Magnetic moments of MnCrF5 (C2/c)

The starting structure is Materials Project mp-555156.

VASP relaxed the atoms and the lattice in PBE+U, with PBE PAW potentials (F, Cr_pv, Mn_pv), a 520 eV cutoff, Gaussian smearing of 0.05 eV, U = 3.7 eV on Cr d, U = 3.9 eV on Mn d and 5×5×4 k-points along the computed cell's own vectors. r2SCAN was run once at that geometry, with no U, from the same starting spins. Its potential for Cr has the 3p shell in the core. The spins are collinear and spin–orbit coupling is left out, so no moment has an orbital part. An atom's moment is the part within a sphere round it, so the atoms' moments needn't add up to the cell's. In a test, such moments on V to Ni lay typically 0.2 to 0.4 μB from measured ordered moments. In a test, a search of spin orders like the one below ended with antiparallel spins for three in four known antiferromagnets, and with parallel ones for seven in eight ferromagnets.

Computing times, on virtual CPUs of a shared Intel Xeon server
Method | k-points | Work | Runs | Total CPU time
PBE+U (VASP) | 5×5×4 | 1 cell of 14 atoms, relaxed | 5 | 3.9 h
r2SCAN (VASP) | 5×5×4 | 1 cell of 14 atoms, fixed geometry | 1 | 56 min
A total includes any relaxation, mostly from another method's geometry, and further runs for band edges, spin states, other properties or references, whose cells and meshes can differ.

The PBE+U formation energy is against the pure elements, each relaxed by the same method but with no U on Cr or Mn. It includes the fitted corrections of Wang et al. (2021) that the Materials Project uses: −0.462 eV for each F, −1.999 eV for each Cr and −1.668 eV for each Mn. In a test on known compounds, such values lay typically 0.05 eV per atom from measured enthalpies, and over 0.18 in one case of ten. It doesn't show whether the crystal is stable against other compounds.

Net spin moment of the 14-atom cell: PBE+U gives 16.00 μB, r2SCAN gives 16.00 μB
Formation energy: PBE+U gives −3.007 eV/atom
Volume: PBE+U gives 13.65 Å³ per atom

In PBE+U the state given has parallel spins, and a gap at the computed k-points. Its spins started with sizes of 4 μB on Cr and 5 μB on Mn. The crystal was first relaxed from a start with parallel spins, and two other patterns of signs were then tried at that geometry. The first state is the one given. The nearest other had antiparallel spins that cancel, and lay 10 meV per atom of Cr or Mn above it. An order that wasn't tried may lie lower. The relaxation kept the symmetry of the atoms and their starting spins. Any distortions of under 0.02 Å were then averaged out.

The crystal is monoclinic, C2/c (No. 15), with a = 8.768 Å, b = 6.412 Å, c = 7.528 Å, β = 115.5°. These and the sites are of the conventional cell, and the computed one has 14 atoms.

Element | Site | Position | Spin moment in PBE+U (μB) | Spin moment in r2SCAN (μB)
F | 8f | 0.2417, 0.0300, 0.1273 | 0.02 | 0.04
F | 4e | 0, 0.0920, 3/4 | 0.00 | 0.01
F | 8f | 0.0162, 0.2994, 0.4664 | 0.02 | 0.04
Cr | 4a | 0, 0, 0 | 2.96 | 2.94
Mn | 4e | 0, 0.5336, 1/4 | 4.68 | 4.61